Cs2CuFeF6 (P-3m1)

The starting structure is that of Cs2LiGaF6 (P-3m1), with Ga replaced by Fe, and Li replaced by Cu.

Method
VASP relaxed the atoms and the lattice in PBE+U, with PBE PAW potentials (F, Fe_pv, Cu, Cs_sv), a 520 eV cutoff, Gaussian smearing of 0.05 eV, U = 5.3 eV on Fe d and 4×4×4 k-points along the computed cell's own vectors. r2SCAN was run once at that geometry, with no U, from the same starting spins. The spins are collinear and spin–orbit coupling is left out, so no moment has an orbital part. An atom's moment is the part within a sphere round it, so the atoms' moments needn't add up to the cell's. In a test, such moments on V to Ni lay typically 0.2 to 0.4 μB from measured ordered moments. In a test, a search of spin orders like the one below ended with antiparallel spins for three in four known antiferromagnets, and with parallel ones for seven in eight ferromagnets.

Computing times, on virtual CPUs of a shared server
Method | k-points | Work | Runs | Total CPU time
PBE+U (VASP) | 4×4×4 | 1 cell of 10 atoms, relaxed | 8 | 9.5 h
r2SCAN (VASP) | 4×4×4 | 1 cell of 10 atoms, fixed geometry | 1 | 28 min
A total includes any relaxation, mostly from another method's geometry, and further runs for band edges, spin states, other properties or references, whose cells and meshes can differ.

A machine-learned potential finds that the relaxed structure, once disturbed, distorts and gains about 9 meV per atom or more. The PBE+U formation energy is against the pure elements, each relaxed by the same method but with no U on Fe. It includes the fitted corrections of Wang et al. (2021) that the Materials Project uses: −0.462 eV for each F and −2.256 eV for each Fe. In a test on known compounds, such values lay typically 0.05 eV per atom from measured enthalpies, and over 0.18 in one case of ten. It doesn't show whether the crystal is stable against other compounds.

Results
Property | Method and value
Net spin moment of the 10-atom cell | PBE+U gives 5.00 μB, r2SCAN gives 5.00 μB
Formation energy | PBE+U gives −2.538 eV/atom
Volume | PBE+U gives 19.37 Å³ per atom

In PBE+U the state given has parallel spins, and a gap at the computed k-points. Its spins started with sizes of 5 μB on Fe and 1 μB on Cu. The crystal was first relaxed from a start with parallel spins, and two other patterns of signs were then tried at that geometry. The first state is the one given. The nearest other had antiparallel spins that cancel, and lay within 1 meV per atom of Fe of it, above or below. So small a difference leaves the true order open. The relaxation kept the symmetry of the atoms and their starting spins. Any distortions of under 0.02 Å were then averaged out.

Structure
The crystal is trigonal, P-3m1 (No. 164), with a = 6.403 Å, c = 5.455 Å. These and the sites are of the conventional cell, and the computed one has 10 atoms.

Element | Site | Position | Spin moment in PBE+U (μB) | Spin moment in r2SCAN (μB)
F | 6i | 0.2887, 0.1443, 0.2153 | 0.07 | 0.09
Fe | 1a | 0, 0, 0 | 4.33 | 4.16
Cu | 1b | 0, 0, 1/2 | 0.14 | 0.20
Cs | 2d | 1/3, 2/3, 0.2550 | 0.00 | 0.00